Relaxed structures: Ag2Cu3

Films of Ag2Cu3 were cut with (001), (100), (110) or (101) faces. Each has the bulk's composition, and bare surfaces. The in-plane lattice was held at the bulk's, and all atoms relaxed.

Ag2Cu3 (P4/nmm), relaxed in PBEsol:
{"group": "P4/nmm", "origin": 2, "cell": {"a": 2.865, "c": 16.419}, "sites": [["Ag", "2c", 0.25, 0.25, 0.3148], ["Ag", "2c", 0.25, 0.25, 0.5617], ["Cu", "2c", 0.25, 0.25, 0.1261], ["Cu", "2c", 0.25, 0.25, 0.7901], ["Cu", "2c", 0.25, 0.25, 0.9579]]}

The (001) surface of Ag2Cu3 (P4/nmm), 16.4 Å film, relaxed in r2SCAN:
10
Lattice="2.8862 0 0 0 2.8862 0 0 0 27.3992" pbc="T T F"
Ag 0 1.443 6.458
Ag 1.443 0 8.494
Cu 0 1.443 10.254
Cu 1.443 0 11.623
Cu 0 1.443 13.006
Cu 1.443 0 14.393
Cu 0 1.443 15.776
Cu 1.443 0 17.145
Ag 0 1.443 18.906
Ag 1.443 0 20.941

The (001) surface of Ag2Cu3 (P4/nmm), 16.4 Å film, relaxed in PBEsol:
10
Lattice="2.8646 0 0 0 2.8646 0 0 0 27.3992" pbc="T T F"
Ag 0 1.432 6.499
Ag 1.432 0 8.499
Cu 0 1.432 10.24
Cu 1.432 0 11.617
Cu 0 1.432 13.004
Cu 1.432 0 14.396
Cu 0 1.432 15.783
Cu 1.432 0 17.159
Ag 0 1.432 18.9
Ag 1.432 0 20.9

The (100) surface of Ag2Cu3 (P4/nmm), 11.5 Å film, relaxed in r2SCAN:
40
Lattice="2.8862 0 0 0 16.5575 0 0 0 23.0271" pbc="T T F"
Ag 1.443 7.397 6.422
Ag 1.443 11.634 6.445
Cu 1.443 0.545 6.648
Cu 1.443 14.475 6.571
Cu 1.443 3.206 6.682
Ag 0 5.253 7.62
Ag 0 9.474 7.716
Cu 0 13.135 8.018
Cu 0 1.893 8.07
Cu 0 15.739 8.064
Cu 1.443 3.586 9.198
Ag 1.443 7.361 9.214
Ag 1.443 11.339 9.396
Cu 1.443 0.555 9.519
Cu 1.443 14.363 9.55
Cu 0 2.214 10.646
Ag 0 5.323 10.629
Ag 0 9.293 10.792
Cu 0 12.964 10.949
Cu 0 15.735 10.934
Cu 1.443 0.822 12.093
Cu 1.443 3.594 12.078
Ag 1.443 7.265 12.235
Ag 1.443 11.235 12.399
Cu 1.443 14.343 12.382
Cu 0 2.194 13.477
Cu 0 16.002 13.508
Ag 0 5.218 13.631
Ag 0 9.196 13.813
Cu 0 12.972 13.83
Cu 1.443 0.819 14.964
Cu 1.443 3.423 15.009
Cu 1.443 14.664 14.957
Ag 1.443 7.083 15.311
Ag 1.443 11.304 15.407
Cu 0 13.352 16.345
Cu 0 16.013 16.379
Cu 0 2.083 16.456
Ag 0 4.923 16.582
Ag 0 9.161 16.605

The (100) surface of Ag2Cu3 (P4/nmm), 11.5 Å film, relaxed in PBEsol:
40
Lattice="2.8646 0 0 0 16.4256 0 0 0 23.0271" pbc="T T F"
Ag 1.432 7.356 6.471
Ag 1.432 11.502 6.497
Cu 1.432 14.334 6.585
Cu 1.432 0.543 6.669
Cu 1.432 3.218 6.711
Ag 0 5.247 7.665
Ag 0 9.389 7.775
Cu 0 13.003 8.043
Cu 0 1.892 8.092
Cu 0 15.599 8.078
Cu 1.432 3.591 9.212
Ag 1.432 7.31 9.237
Ag 1.432 11.232 9.419
Cu 1.432 0.545 9.526
Cu 1.432 14.233 9.566
Cu 0 2.209 10.644
Ag 0 5.307 10.637
Ag 0 9.212 10.801
Cu 0 15.603 10.942
Cu 0 12.833 10.961
Cu 1.432 0.823 12.085
Cu 1.432 3.593 12.066
Ag 1.432 7.213 12.227
Ag 1.432 11.118 12.39
Cu 1.432 14.217 12.383
Cu 0 2.193 13.461
Cu 0 15.881 13.501
Ag 0 5.194 13.608
Ag 0 9.115 13.79
Cu 0 12.834 13.815
Cu 1.432 0.827 14.949
Cu 1.432 14.533 14.936
Cu 1.432 3.422 14.984
Ag 1.432 7.036 15.252
Ag 1.432 11.179 15.362
Cu 0 13.208 16.316
Cu 0 2.091 16.442
Cu 0 15.882 16.358
Ag 0 4.923 16.53
Ag 0 9.07 16.556

The (110) surface of Ag2Cu3 (P4/nmm), 8.1 Å film, relaxed in r2SCAN:
40
Lattice="16.5575 0 0 0 4.0817 0 0 0 19.0774" pbc="T T F"
Ag 11.456 1.02 6.449
Ag 5.101 3.061 6.449
Cu 0.693 1.02 6.519
Ag 7.224 1.02 6.486
Cu 14.523 1.02 6.515
Cu 2.035 3.061 6.515
Ag 9.333 3.061 6.486
Cu 15.865 3.061 6.519
Cu 3.365 1.02 6.577
Cu 13.193 3.061 6.577
Ag 5.198 1.02 8.507
Ag 9.312 1.02 8.492
Cu 13.105 1.02 8.509
Cu 15.879 1.02 8.516
Cu 0.679 3.061 8.516
Cu 3.452 3.061 8.509
Ag 7.246 3.061 8.492
Ag 11.36 3.061 8.507
Cu 2.054 1.02 8.568
Cu 14.504 3.061 8.568
Cu 14.504 1.02 10.509
Cu 2.054 3.061 10.509
Cu 0.679 1.02 10.562
Cu 3.452 1.02 10.568
Ag 7.246 1.02 10.586
Ag 11.36 1.02 10.571
Ag 5.198 3.061 10.571
Ag 9.312 3.061 10.586
Cu 13.105 3.061 10.568
Cu 15.879 3.061 10.562
Cu 13.193 1.02 12.5
Cu 3.365 3.061 12.5
Cu 2.035 1.02 12.562
Ag 5.101 1.02 12.628
Ag 9.333 1.02 12.591
Cu 15.865 1.02 12.558
Cu 0.693 3.061 12.558
Ag 7.224 3.061 12.591
Ag 11.456 3.061 12.628
Cu 14.523 3.061 12.562

The (110) surface of Ag2Cu3 (P4/nmm), 8.1 Å film, relaxed in PBEsol:
40
Lattice="16.4256 0 0 0 4.0512 0 0 0 19.0774" pbc="T T F"
Cu 0.694 1.013 6.531
Ag 7.179 1.013 6.517
Ag 11.325 1.013 6.482
Cu 14.384 1.013 6.527
Cu 2.042 3.038 6.527
Ag 5.101 3.038 6.482
Ag 9.246 3.038 6.517
Cu 15.731 3.038 6.531
Cu 3.38 1.013 6.593
Cu 13.046 3.038 6.593
Ag 5.184 1.013 8.518
Ag 9.228 1.013 8.503
Cu 12.969 1.013 8.515
Cu 15.746 1.013 8.519
Cu 0.679 3.038 8.519
Cu 3.457 3.038 8.515
Ag 7.198 3.038 8.503
Ag 11.242 3.038 8.518
Cu 2.055 1.013 8.572
Cu 14.37 3.038 8.572
Cu 14.37 1.013 10.505
Cu 2.055 3.038 10.505
Cu 0.679 1.013 10.559
Cu 3.457 1.013 10.563
Ag 7.198 1.013 10.574
Ag 11.242 1.013 10.559
Ag 5.184 3.038 10.559
Ag 9.228 3.038 10.574
Cu 12.969 3.038 10.563
Cu 15.746 3.038 10.559
Cu 13.046 1.013 12.485
Cu 15.731 1.013 12.546
Cu 0.694 3.038 12.546
Cu 3.38 3.038 12.485
Cu 2.042 1.013 12.55
Ag 5.101 1.013 12.595
Ag 9.246 1.013 12.56
Ag 7.179 3.038 12.56
Ag 11.325 3.038 12.595
Cu 14.384 3.038 12.55

The (101) surface of Ag2Cu3 (P4/nmm), 11.3 Å film, relaxed in r2SCAN:
40
Lattice="16.8072 0 0 0 2.8862 0 0 0 24.0627" pbc="T T F"
Cu 13.105 1.443 6.749
Ag 6.668 0 6.904
Cu 15.77 1.443 7.18
Ag 10.926 0 7.361
Cu 1.583 1.443 7.547
Ag 4.397 1.443 7.822
Cu 14.174 0 8.32
Ag 8.622 1.443 8.381
Cu 0.081 0 8.796
Cu 2.671 0 9.193
Cu 12.314 1.443 9.161
Ag 6.348 0 9.678
Cu 15.261 1.443 9.963
Ag 10.306 0 10.219
Cu 1.181 1.443 10.5
Cu 13.431 0 10.805
Ag 4.165 1.443 10.878
Ag 8.127 1.443 11.422
Cu 16.353 0 11.596
Cu 11.777 1.443 11.92
Cu 2.301 0 12.143
Cu 14.532 1.443 12.467
Ag 5.95 0 12.641
Ag 9.912 0 13.185
Cu 0.647 1.443 13.257
Cu 12.897 0 13.563
Ag 3.772 1.443 13.843
Cu 15.624 0 14.1
Ag 7.729 1.443 14.385
Cu 1.764 0 14.902
Cu 11.407 1.443 14.87
Cu 13.997 1.443 15.267
Ag 5.456 0 15.682
Cu 16.711 1.443 15.742
Ag 9.681 0 16.24
Cu 12.494 0 16.516
Ag 3.152 1.443 16.702
Cu 15.114 0 16.882
Ag 7.409 1.443 17.159
Cu 0.972 0 17.313

The (101) surface of Ag2Cu3 (P4/nmm), 11.3 Å film, relaxed in PBEsol:
40
Lattice="16.6735 0 0 0 2.8646 0 0 0 24.0627" pbc="T T F"
Cu 12.952 1.432 6.777
Ag 6.648 0 6.969
Cu 15.63 1.432 7.177
Ag 10.792 0 7.415
Cu 1.595 1.432 7.542
Ag 4.407 1.432 7.881
Cu 14.046 0 8.337
Ag 8.541 1.432 8.466
Cu 0.085 0 8.783
Cu 2.667 0 9.199
Cu 12.183 1.432 9.176
Ag 6.299 0 9.712
Cu 15.149 1.432 9.967
Ag 10.215 0 10.259
Cu 1.169 1.432 10.488
Cu 13.317 0 10.802
Ag 4.138 1.432 10.886
Ag 8.06 1.432 11.437
Cu 16.229 0 11.605
Cu 11.681 1.432 11.935
Cu 2.285 0 12.127
Cu 14.41 1.432 12.458
Ag 5.906 0 12.626
Ag 9.827 0 13.177
Cu 0.649 1.432 13.261
Cu 12.797 0 13.575
Ag 3.75 1.432 13.803
Cu 15.49 0 14.096
Ag 7.667 1.432 14.351
Cu 1.783 0 14.887
Cu 11.298 1.432 14.864
Cu 13.881 1.432 15.28
Ag 5.425 0 15.596
Cu 16.594 1.432 15.725
Ag 9.559 0 16.182
Cu 12.371 0 16.52
Ag 3.174 1.432 16.648
Cu 15.009 0 16.886
Ag 7.317 1.432 17.094
Cu 1.014 0 17.286
